Crystal record: Lu2Sc2HfN4 (Cm)

Lu2Sc2HfN4 was modelled from Sc4HfN4 (I4/m) by replacing 50% of the Sc by Lu in an ordered pattern.

VASP relaxed the cell in r2SCAN, with PBE PAW potentials (N, Sc_sv, Lu, Hf_pv), a 520 eV cutoff, Gaussian smearing of 0.1 eV. A copy was also relaxed with PBEsol (VASP) and the machine-learned potential PET-OMat-S.

Computing times, on virtual CPUs of a shared Intel Xeon server
Method | k-points | One run
r2SCAN (VASP) | 8×8×8 | not given
r2SCAN (GPAW) | 8×8×8 | 28 min on 8 CPUs
PBEsol (VASP) | 8×8×8 | not given
OFR2 (VASP) | 8×8×8 | not given
LAK (VASP) | 8×8×8 | not given
PET-OMat-S | n/a | under 1 s on 1 CPU
One run is the wall time to compute the 9-atom cell from scratch, at fixed geometry with those k-points, plus any analysis of its bands, orbitals and charges, which differs between methods.

The density of states is a broadened average over interpolated bands, and can be 20% or more from the value at the Fermi level itself. The k-mesh alone can make changes of about 3% in the density of states, so its trend here is hardly resolved.

The crystal is monoclinic, Cm (No. 8), with a = 10.304 Å, b = 4.644 Å, c = 7.282 Å, β = 134.9°. Its sites are N 2a (0.7092, 0, 0.618), 2a (0.2905, 0, 0.390), 2a (0.0961, 0, 0.803), 2a (0.9056, 0, 0.194); Lu 2a (0.3934, 0, 0.201), 2a (0.8086, 0, 0.417); Sc 2a (0.6091, 0, 0.797), 2a (0.1884, 0, 0.581); Hf 2a (0.9991, 0, 0.999).

At 0 K, PET-OMat-S finds no imaginary vibration in a supercell of 72 atoms. Its r2SCAN energy of mixing from Sc4HfN4 and Lu4HfN4 in the I4/m structure is +16 meV/atom.

Property | r2SCAN | PBEsol | PET-OMat-S
Formation energy (eV/atom) | −1.851 | −1.781 | −1.689
Volume per atom (Å³) | 13.70 | 13.38 | 13.79
Bulk modulus (GPa) | n/a | n/a | 157
Density of states within 0.4 eV of E_F (states/eV per atom) | 0.33 | 0.32 | n/a

It has no band gap in r2SCAN, and the states at the Fermi level are mainly Sc d and Hf d.